Computed properties of TiTaMoAl (F-43m)

TiTaMoAl was modelled from TiWMoAl (F-43m; itself made from Ti2MoAl by substitution) by replacing W by Ta.

We optimised the atoms and lattice with plane-wave PBE in VASP, keeping the symmetry. For comparison we relaxed it with the machine-learned potential PET-OMat-S.

Computing times, on virtual CPUs of a shared server
Method | k-points | One run
PBE (VASP) | 10×10×10 | 38 s on 1 CPU
revTPSS (VASP) | 10×10×10 | 3.6 min on 2 CPUs
PET-OMat-S | n/a | under 1 s on 1 CPU
One run is the wall time to compute the 4-atom cell from scratch, at fixed geometry with those k-points, plus any analysis of its bands, orbitals and charges, which differs between methods.

The plasma energy is the unscreened one, from the bands' slopes on the Fermi surface, which was sampled on a fine grid of its own, and not on the k-mesh. It is not the plasmon's energy, which is shifted by transitions between bands. Among metals that have been measured, Drude fits to optical data mostly come within 10% of such values for simple and noble metals. They are up to about 40% lower for transition metals and their compounds, and lower still for strongly correlated ones. Spin-orbit coupling can matter with Ta: in tests on metals with 5d elements, it lowered the plasma energy by 5% typically and 17% at most. The product ρλ of resistivity and mean free path follows from the Fermi surface alone, which was sampled on a fine grid of its own, and not on the k-mesh. It assumes one mean free path λ for all electrons, and gives neither ρ nor λ by itself. The smaller it is, the less resistivity a thin film's or wire's surfaces add. As a guide to real films it is rough: among metals that have been measured, fits to resistivity against thickness match it for some, and are larger for most, at times tenfold. Spin-orbit coupling can matter with Ta: in tests on W and Pt, it raised ρλ by 10 to 25%.

The crystal is cubic, F-43m (No. 216), with a = 6.411 Å. Its sites are Al 4b (0, 0, 1/2); Ti 4d (1/4, 1/4, 3/4); Mo 4a (0, 0, 0); Ta 4c (1/4, 1/4, 1/4).

At 0 K, PBE finds no imaginary vibration at the zone centre.

Formation energy (eV/atom): PBE gives −0.223, PET-OMat-S gives −0.218
Volume per atom (Å³): PBE gives 16.47, PET-OMat-S gives 16.50
Drude plasma energy (mean over directions), in eV: PBE gives 1.77
Resistivity times mean free path, ρλ (mean over directions), in 10⁻¹⁶ Ω m²: PBE gives 59.6

It has no band gap in PBE, and the states at the Fermi level are mainly Ti d and Ta d.